Relaxed structures: Ti3VC3

In Ti3VC3, every V atom was replaced by Zr, Nb, Hf or Ta. Each began in the structure of Ti3VC3, and the atoms and the lattice relaxed within its symmetry.

Ti3VC3 (Cmcm), relaxed in PBEsol (our DFT code):
{"group": "Cmcm", "cell": {"a": 8.264, "b": 8.562, "c": 4.302}, "sites": [["C", "4c", 0, 0.1281, 0.25], ["C", "8g", 0.2399, 0.3759, 0.25], ["Ti", "4c", 0, 0.1146, 0.75], ["Ti", "8g", 0.2487, 0.3756, 0.75], ["V", "4c", 0, 0.3572, 0.25]]}

Ti3VC3 (Cmcm), relaxed in SOGGA (VASP):
{"group": "Cmcm", "cell": {"a": 8.256, "b": 8.539, "c": 4.292}, "sites": [["C", "4c", 0, 0.1282, 0.25], ["C", "8g", 0.2402, 0.3759, 0.25], ["Ti", "4c", 0, 0.115, 0.75], ["Ti", "8g", 0.2489, 0.3754, 0.75], ["V", "4c", 0, 0.3583, 0.25]]}

Ti3VC3 (Cmcm), relaxed in HISS (our DFT code):
{"group": "Cmcm", "cell": {"a": 8.153, "b": 8.602, "c": 4.347}, "sites": [["C", "4c", 0, 0.1281, 0.25], ["C", "8g", 0.2377, 0.3755, 0.25], ["Ti", "4c", 0, 0.1119, 0.75], ["Ti", "8g", 0.2441, 0.377, 0.75], ["V", "4c", 0, 0.348, 0.25]]}

Ti3VC3 (Cmcm), relaxed in HSE06 (our DFT code):
{"group": "Cmcm", "cell": {"a": 8.185, "b": 8.62, "c": 4.355}, "sites": [["C", "4c", 0, 0.1276, 0.25], ["C", "8g", 0.2379, 0.3755, 0.25], ["Ti", "4c", 0, 0.1122, 0.75], ["Ti", "8g", 0.2445, 0.3767, 0.75], ["V", "4c", 0, 0.3491, 0.25]]}

Ti3ZrC3 (Cmcm), relaxed in PBEsol (our DFT code):
{"group": "Cmcm", "cell": {"a": 8.923, "b": 8.747, "c": 4.29}, "sites": [["C", "4c", 0, 0.1233, 0.25], ["C", "8g", 0.2447, 0.1258, 0.75], ["Ti", "4c", 0, 0.1158, 0.75], ["Ti", "8g", 0.2342, 0.1245, 0.25], ["Zr", "4c", 0, 0.3727, 0.25]]}

Ti3ZrC3 (Cmcm), relaxed in SOGGA (VASP):
{"group": "Cmcm", "cell": {"a": 8.907, "b": 8.73, "c": 4.283}, "sites": [["C", "4c", 0, 0.1232, 0.25], ["C", "8g", 0.2446, 0.1258, 0.75], ["Ti", "4c", 0, 0.1161, 0.75], ["Ti", "8g", 0.2344, 0.1245, 0.25], ["Zr", "4c", 0, 0.3726, 0.25]]}

Ti3ZrC3 (Cmcm), relaxed in HISS (our DFT code):
{"group": "Cmcm", "cell": {"a": 8.918, "b": 8.768, "c": 4.289}, "sites": [["C", "4c", 0, 0.1228, 0.25], ["C", "8g", 0.2446, 0.1256, 0.75], ["Ti", "4c", 0, 0.1146, 0.75], ["Ti", "8g", 0.2334, 0.1243, 0.25], ["Zr", "4c", 0, 0.371, 0.25]]}

Ti3ZrC3 (Cmcm), relaxed in HSE06 (our DFT code):
{"group": "Cmcm", "cell": {"a": 8.939, "b": 8.792, "c": 4.302}, "sites": [["C", "4c", 0, 0.123, 0.25], ["C", "8g", 0.2448, 0.1256, 0.75], ["Ti", "4c", 0, 0.1148, 0.75], ["Ti", "8g", 0.2338, 0.1243, 0.25], ["Zr", "4c", 0, 0.3711, 0.25]]}

Ti3NbC3 (Cmcm), relaxed in PBEsol (our DFT code):
{"group": "Cmcm", "cell": {"a": 8.686, "b": 8.573, "c": 4.289}, "sites": [["C", "4c", 0, 0.1271, 0.25], ["C", "8g", 0.2495, 0.1254, 0.75], ["Nb", "4c", 0, 0.377, 0.25], ["Ti", "4c", 0, 0.1179, 0.75], ["Ti", "8g", 0.2388, 0.1256, 0.25]]}

Ti3NbC3 (Cmcm), relaxed in SOGGA (VASP):
{"group": "Cmcm", "cell": {"a": 8.663, "b": 8.559, "c": 4.28}, "sites": [["C", "4c", 0, 0.127, 0.25], ["C", "8g", 0.2496, 0.1254, 0.75], ["Nb", "4c", 0, 0.3765, 0.25], ["Ti", "4c", 0, 0.1181, 0.75], ["Ti", "8g", 0.2392, 0.1255, 0.25]]}

Ti3NbC3 (Cmcm), relaxed in HISS (our DFT code):
{"group": "Cmcm", "cell": {"a": 8.676, "b": 8.579, "c": 4.281}, "sites": [["C", "4c", 0, 0.1262, 0.25], ["C", "8g", 0.2494, 0.1258, 0.75], ["Nb", "4c", 0, 0.3782, 0.25], ["Ti", "4c", 0, 0.1175, 0.75], ["Ti", "8g", 0.2378, 0.1255, 0.25]]}

Ti3NbC3 (Cmcm), relaxed in HSE06 (our DFT code):
{"group": "Cmcm", "cell": {"a": 8.701, "b": 8.598, "c": 4.298}, "sites": [["C", "4c", 0, 0.1267, 0.25], ["C", "8g", 0.2495, 0.1257, 0.75], ["Nb", "4c", 0, 0.3778, 0.25], ["Ti", "4c", 0, 0.1174, 0.75], ["Ti", "8g", 0.238, 0.1256, 0.25]]}

Ti3HfC3 (Cmcm), relaxed in PBEsol (our DFT code):
{"group": "Cmcm", "cell": {"a": 8.846, "b": 8.739, "c": 4.287}, "sites": [["C", "4c", 0, 0.1241, 0.25], ["C", "8g", 0.2465, 0.1256, 0.75], ["Hf", "4c", 0, 0.3715, 0.25], ["Ti", "4c", 0, 0.1152, 0.75], ["Ti", "8g", 0.236, 0.1244, 0.25]]}

Ti3HfC3 (Cmcm), relaxed in SOGGA (VASP):
{"group": "Cmcm", "cell": {"a": 8.829, "b": 8.722, "c": 4.279}, "sites": [["C", "4c", 0, 0.1239, 0.25], ["C", "8g", 0.2464, 0.1256, 0.75], ["Hf", "4c", 0, 0.3713, 0.25], ["Ti", "4c", 0, 0.1155, 0.75], ["Ti", "8g", 0.2362, 0.1244, 0.25]]}

Ti3HfC3 (Cmcm), relaxed in HISS (our DFT code):
{"group": "Cmcm", "cell": {"a": 8.849, "b": 8.763, "c": 4.286}, "sites": [["C", "4c", 0, 0.1234, 0.25], ["C", "8g", 0.2463, 0.1255, 0.75], ["Hf", "4c", 0, 0.37, 0.25], ["Ti", "4c", 0, 0.1139, 0.75], ["Ti", "8g", 0.235, 0.1241, 0.25]]}

Ti3HfC3 (Cmcm), relaxed in HSE06 (our DFT code):
{"group": "Cmcm", "cell": {"a": 8.874, "b": 8.788, "c": 4.3}, "sites": [["C", "4c", 0, 0.1236, 0.25], ["C", "8g", 0.2462, 0.1255, 0.75], ["Hf", "4c", 0, 0.3702, 0.25], ["Ti", "4c", 0, 0.114, 0.75], ["Ti", "8g", 0.2352, 0.1242, 0.25]]}

Ti3TaC3 (Cmcm), relaxed in PBEsol (our DFT code):
{"group": "Cmcm", "cell": {"a": 8.657, "b": 8.571, "c": 4.291}, "sites": [["C", "4c", 0, 0.1278, 0.25], ["C", "8g", 0.2499, 0.3744, 0.25], ["Ta", "4c", 0, 0.3775, 0.25], ["Ti", "4c", 0, 0.1174, 0.75], ["Ti", "8g", 0.2394, 0.1255, 0.25]]}

Ti3TaC3 (Cmcm), relaxed in SOGGA (VASP):
{"group": "Cmcm", "cell": {"a": 8.641, "b": 8.559, "c": 4.282}, "sites": [["C", "4c", 0, 0.1275, 0.25], ["C", "8g", 0.2499, 0.1256, 0.75], ["Ta", "4c", 0, 0.3772, 0.25], ["Ti", "4c", 0, 0.1176, 0.75], ["Ti", "8g", 0.2397, 0.1255, 0.25]]}

Ti3TaC3 (Cmcm), relaxed in HISS (our DFT code):
{"group": "Cmcm", "cell": {"a": 8.642, "b": 8.584, "c": 4.285}, "sites": [["C", "4c", 0, 0.1268, 0.25], ["C", "8g", 0.2499, 0.1261, 0.75], ["Ta", "4c", 0, 0.3781, 0.25], ["Ti", "4c", 0, 0.1165, 0.75], ["Ti", "8g", 0.2385, 0.1255, 0.25]]}

Ti3TaC3 (Cmcm), relaxed in HSE06 (our DFT code):
{"group": "Cmcm", "cell": {"a": 8.673, "b": 8.602, "c": 4.301}, "sites": [["C", "4c", 0, 0.1273, 0.25], ["C", "8g", 0.2499, 0.1259, 0.75], ["Ta", "4c", 0, 0.3781, 0.25], ["Ti", "4c", 0, 0.1167, 0.75], ["Ti", "8g", 0.2386, 0.1256, 0.25]]}

Ti3ZrC3 (Cmcm), held on the lattice of Ti3VC3, relaxed in r2SCAN (our DFT code):
{"group": "Cmcm", "cell": {"a": 8.277, "b": 8.652, "c": 4.354}, "sites": [["C", "4c", 0, 0.1215, 0.25], ["C", "8g", 0.2433, 0.1272, 0.75], ["Ti", "4c", 0, 0.1156, 0.75], ["Ti", "8g", 0.2425, 0.1237, 0.25], ["Zr", "4c", 0, 0.3713, 0.25]]}

Ti3ZrC3 (Cmcm), held on the lattice of Ti3VC3, relaxed in PBEsol (our DFT code):
{"group": "Cmcm", "cell": {"a": 8.264, "b": 8.562, "c": 4.302}, "sites": [["C", "4c", 0, 0.122, 0.25], ["C", "8g", 0.2433, 0.1268, 0.75], ["Ti", "4c", 0, 0.1169, 0.75], ["Ti", "8g", 0.2421, 0.1241, 0.25], ["Zr", "4c", 0, 0.3729, 0.25]]}

Ti3ZrC3 (Cmcm), held on the lattice of Ti3VC3, relaxed in SOGGA (VASP):
{"group": "Cmcm", "cell": {"a": 8.255, "b": 8.539, "c": 4.292}, "sites": [["C", "4c", 0, 0.1219, 0.25], ["C", "8g", 0.2432, 0.1268, 0.75], ["Ti", "4c", 0, 0.1172, 0.75], ["Ti", "8g", 0.2421, 0.1242, 0.25], ["Zr", "4c", 0, 0.373, 0.25]]}

Ti3ZrC3 (Cmcm), held on the lattice of Ti3VC3, relaxed in HISS (our DFT code):
{"group": "Cmcm", "cell": {"a": 8.153, "b": 8.602, "c": 4.347}, "sites": [["C", "4c", 0, 0.1204, 0.25], ["C", "8g", 0.243, 0.1274, 0.75], ["Ti", "4c", 0, 0.1149, 0.75], ["Ti", "8g", 0.2433, 0.1232, 0.25], ["Zr", "4c", 0, 0.3694, 0.25]]}

Ti3ZrC3 (Cmcm), held on the lattice of Ti3VC3, relaxed in HSE06 (our DFT code):
{"group": "Cmcm", "cell": {"a": 8.186, "b": 8.62, "c": 4.355}, "sites": [["C", "4c", 0, 0.1209, 0.25], ["C", "8g", 0.2432, 0.1273, 0.75], ["Ti", "4c", 0, 0.1152, 0.75], ["Ti", "8g", 0.2433, 0.1233, 0.25], ["Zr", "4c", 0, 0.3699, 0.25]]}
